Tetragonal Li4AsH from first principles

This crystal was modelled from Li4NH (I41/a) by replacing N by As.

Method
Structure relaxed by PBEsol in our DFT code. Also run on that structure: the hybrid HSE06@PBE (GPAW). Relaxed separately: the machine-learned potential PET-MAD-S 1.6.

Computing times, on virtual CPUs of a shared Intel Xeon (Granite Rapids) server
Method | k-points | One run
PBEsol (our DFT code) | 8×8×8 | 81 s on 1 CPU
r2SCAN+D4 (our DFT code) | 8×8×8 | 55 s on 1 CPU
HSE06@PBE (GPAW) | 4×4×4 | not given
PET-MAD-S 1.6 | n/a | under 1 s on 1 CPU
One run is the wall time to compute the 12-atom cell from scratch, at fixed geometry with those k-points, plus any analysis of its bands, orbitals and charges, which differs between methods.

Properties
Property | Method and value
Band gap (eV) | PBEsol gives 0.89, HSE06@PBE gives 1.57
Formation energy (eV/atom) | PBEsol gives −0.534, PET-MAD-S 1.6 gives −0.604
Volume per atom (Å³) | PBEsol gives 14.80, PET-MAD-S 1.6 gives 15.25
Mean static permittivity | PBEsol gives 25.0
Bulk modulus (GPa) | PBEsol gives 29, PET-MAD-S 1.6 gives 27
Harmonic-mean electron mass (m_e) | PBEsol gives 0.304

In PBEsol the gap is indirect; the valence edge is mainly As p. In VASP, PBEsol gives a mean static permittivity of 27.2. r2SCAN+D4 in our DFT code disagrees on the mean static permittivity, giving 17.5.

Stability
At 0 K, PBEsol finds no imaginary vibration at the zone centre.

Structure
The crystal is tetragonal (I41/a). Its primitive cell in POSCAR format:
Li4AsH
1.0
-2.6675 2.6675 6.2414
2.6675 -2.6675 6.2414
2.6675 2.6675 -6.2414
H Li As
2 8 2
Direct
0 0 0
0.75 0.25 0.5
0.1979 0.0486 0.3984
0.7986 0.9002 0.3507
0.5495 0.4479 0.6493
0.6502 0.7995 0.6016
0.5521 0.2014 0.1016
0.9514 0.3498 0.1493
0.2005 0.8021 0.8507
0.0998 0.4505 0.8984
0.5 0.5 0
0.25 0.75 0.5

Li has 2 As at 2.52 to 2.57 and 1 H at 1.86 Å.